Relaxed structures: Bi2Si3O9

In Bi2Si3O9, every O atom was replaced by S or Se. Each began in the structure of Bi2Si3O9, and the atoms and the lattice relaxed within its symmetry.

Bi2Si3O9 (P63/m), relaxed in HSE06+D3 (VASP):
{"group": "P6_3/m", "cell": {"a": 6.834, "c": 9.512}, "sites": [["Bi", "4f", "1/3", "2/3", 0.0235], ["O", "6h", 0.0559, 0.8101, 0.25], ["O", "12i", 0.0789, 0.6634, 0.6088], ["Si", "6h", 0.0645, 0.7856, 0.75]]}

Bi2Si3O9 (P63/m), relaxed in rev-vdW-DF2 (VASP):
{"group": "P6_3/m", "cell": {"a": 6.835, "c": 9.593}, "sites": [["Bi", "4f", "1/3", "2/3", 0.0282], ["O", "6h", 0.0552, 0.8062, 0.25], ["O", "12i", 0.0733, 0.6578, 0.6082], ["Si", "6h", 0.0637, 0.783, 0.75]]}

Bi2Si3O9 (P63/m), relaxed in r2SCAN+D3(BJ) (VASP):
{"group": "P6_3/m", "cell": {"a": 6.805, "c": 9.44}, "sites": [["Bi", "4f", "1/3", "2/3", 0.0302], ["O", "6h", 0.0569, 0.8091, 0.25], ["O", "12i", 0.0779, 0.6616, 0.6074], ["Si", "6h", 0.066, 0.7852, 0.75]]}

Bi2Si3S9 (P63/m), unstable to distortion according to a learned potential, relaxed in rev-vdW-DF2 (VASP):
{"group": "P6_3/m", "cell": {"a": 8.449, "c": 11.768}, "sites": [["Bi", "4f", "1/3", "2/3", 0.0064], ["S", "6h", 0.0543, 0.7711, 0.25], ["S", "12i", 0.0453, 0.6497, 0.5952], ["Si", "6h", 0.0535, 0.7833, 0.75]]}

Bi2Si3S9 (P63/m), unstable to distortion according to a learned potential, relaxed in r2SCAN+D3(BJ) (VASP):
{"group": "P6_3/m", "cell": {"a": 8.428, "c": 11.736}, "sites": [["Bi", "4f", "1/3", "2/3", 0.0042], ["S", "6h", 0.056, 0.7753, 0.25], ["S", "12i", 0.0491, 0.6505, 0.5971], ["Si", "6h", 0.0558, 0.7849, 0.75]]}

Bi2Si3Se9 (P63/m), relaxed in rev-vdW-DF2 (VASP):
{"group": "P6_3/m", "cell": {"a": 8.927, "c": 12.428}, "sites": [["Bi", "4f", "1/3", "2/3", 0.0026], ["Se", "6h", 0.0602, 0.7672, 0.25], ["Se", "12i", 0.0443, 0.6547, 0.5894], ["Si", "6h", 0.0576, 0.7853, 0.75]]}

Bi2Si3Se9 (P63/m), relaxed in r2SCAN+D3(BJ) (VASP):
{"group": "P6_3/m", "cell": {"a": 8.907, "c": 12.405}, "sites": [["Bi", "4f", "1/3", "2/3", 0.5016], ["Se", "6h", 0.0612, 0.772, 0.25], ["Se", "12i", 0.0481, 0.654, 0.5928], ["Si", "6h", 0.0592, 0.7873, 0.75]]}
